Relaxed structures: Ti

In pure Ti, a fraction x of the Ti atoms was replaced by In. Every composition used one cell of 4 atoms, and the atoms and the lattice relaxed.

Ti3In (Imm2), relaxed in PBEsol (VASP):
{"group": "Imm2", "cell": {"a": 2.933, "b": 9.531, "c": 5.05}, "sites": [["In", "2b", 0, 0.5, 0.3358], ["Ti", "2a", 0, 0, 0.3261], ["Ti", "4d", 0, 0.2476, 0.669]]}

TiIn (Imma), relaxed in PBEsol (VASP):
{"group": "Imma", "cell": {"a": 3.261, "b": 4.752, "c": 9.702}, "sites": [["In", "4e", 0, 0.25, 0.1211], ["Ti", "4e", 0, 0.25, 0.6345]]}

In (Cmcm), relaxed in PBEsol (VASP):
{"group": "Cmcm", "cell": {"a": 3.308, "b": 5.736, "c": 5.433}, "sites": [["In", "4c", 0, 0.3342, 0.25]]}
